Relaxed structures: CaAuInGa

Films of CaAuInGa with (010) faces were cut to different thicknesses. Each has the bulk's composition, and bare surfaces. Indices refer to the conventional cell of the ordered crystal (Cmc21). The in-plane lattice was held at the bulk's, and all atoms relaxed.

CaAuInGa (Cmc21), relaxed in PBEsol (GPAW):
{"group": "Cmc2_1", "cell": {"a": 4.528, "b": 10.504, "c": 7.117}, "sites": [["Au", "4a", 0, 0.2044, 0.5255], ["Ca", "4a", 0, 0.0852, 0.0016], ["Ga", "4a", 0, 0.3569, 0.218], ["In", "4a", 0, 0.3811, 0.8205]]}

The (010) surface of CaAuInGa (Cmc21), 5.3 Å film, relaxed in r2SCAN (VASP):
8
Lattice="7.1783 0 0 0 4.5552 0 0 0 16.4569" pbc="T T F"
Ca 0.128 0 6.446
In 4.83 2.278 6.701
Ga 2.01 2.278 7.352
Au 3.328 0 7.675
Au 6.917 2.278 8.781
Ga 5.6 0 9.105
In 1.241 0 9.756
Ca 3.718 2.278 10.01

The (010) surface of CaAuInGa (Cmc21), 5.3 Å film, relaxed in PBEsol (GPAW):
8
Lattice="7.1165 0 0 0 4.5277 0 0 0 16.4569" pbc="T T F"
Ca 0.102 0 6.459
In 4.82 2.264 6.745
Ga 1.977 2.264 7.344
Au 3.309 0 7.636
Au 6.867 2.264 8.821
Ga 5.536 0 9.113
In 1.262 0 9.712
Ca 3.661 2.264 9.998

The (010) surface of CaAuInGa (Cmc21), 10.5 Å film, relaxed in r2SCAN (VASP):
16
Lattice="7.1783 0 0 0 4.5552 0 0 0 21.7109" pbc="T T F"
Ca 7.15 0 6.534
In 4.763 2.278 6.578
Ga 2.004 2.278 7.34
Au 3.429 0 7.74
Au 6.919 2.278 8.716
Ga 5.636 0 9.298
In 1.329 0 9.604
Ca 3.719 2.278 10.005
Ca 0.13 2.278 11.706
In 4.918 0 12.107
Ga 2.047 0 12.413
Au 3.33 2.278 12.995
Au 7.018 0 13.971
Ga 5.594 2.278 14.371
In 1.174 2.278 15.133
Ca 3.561 0 15.177

The (010) surface of CaAuInGa (Cmc21), 10.5 Å film, relaxed in PBEsol (GPAW):
16
Lattice="7.1165 0 0 0 4.5277 0 0 0 21.7109" pbc="T T F"
Ca 7.098 0 6.575
In 4.762 2.264 6.66
Ga 1.994 2.264 7.334
Au 3.392 0 7.746
Au 6.865 2.264 8.73
Ga 5.568 0 9.314
In 1.314 0 9.621
Ca 3.656 2.264 10.017
Ca 0.097 2.264 11.693
In 4.873 0 12.09
Ga 2.009 0 12.397
Au 3.307 2.264 12.98
Au 6.95 0 13.964
Ga 5.553 2.264 14.377
Ca 3.54 0 15.136
In 1.204 2.264 15.051

The (010) surface of CaAuInGa (Cmc21), 15.8 Å film, relaxed in r2SCAN (VASP):
24
Lattice="7.1783 0 0 0 4.5552 0 0 0 26.9649" pbc="T T F"
Ca 7.163 0 6.486
In 4.773 2.278 6.63
Ga 1.992 2.278 7.242
Au 3.39 0 7.687
Au 6.915 2.278 8.721
Ga 5.602 0 9.244
In 1.298 0 9.555
Ca 3.648 2.278 9.97
Ca 0.039 2.278 11.737
In 4.91 0 12.084
Ga 2.069 0 12.341
Au 3.446 2.278 13.023
Au 7.035 0 13.942
Ga 5.658 2.278 14.623
In 1.321 2.278 14.881
Ca 3.629 0 15.228
Ca 0.059 0 16.995
In 4.887 2.278 17.41
Ga 2.013 2.278 17.721
Au 3.326 0 18.244
Au 6.979 2.278 19.278
Ga 5.581 0 19.723
In 1.184 0 20.335
Ca 3.574 2.278 20.479

The (010) surface of CaAuInGa (Cmc21), 15.8 Å film, relaxed in PBEsol (GPAW):
24
Lattice="7.1165 0 0 0 4.5277 0 0 0 26.9649" pbc="T T F"
Ca 7.101 0 6.556
In 4.762 2.264 6.722
Ga 1.979 2.264 7.28
Au 3.36 0 7.715
Au 6.862 2.264 8.76
Ga 5.539 0 9.29
In 1.291 0 9.595
Ca 3.598 2.264 10.005
Ca 0.031 2.264 11.753
In 4.873 0 12.089
Ga 2.044 0 12.348
Au 3.416 2.264 13.025
Au 6.975 0 13.94
Ga 5.602 2.264 14.617
In 1.315 2.264 14.876
Ca 3.59 0 15.212
Ca 0.039 0 16.96
In 4.849 2.264 17.37
Ga 1.981 2.264 17.675
Au 3.304 0 18.205
Au 6.919 2.264 19.25
Ga 5.537 0 19.685
In 1.204 0 20.243
Ca 3.543 2.264 20.409
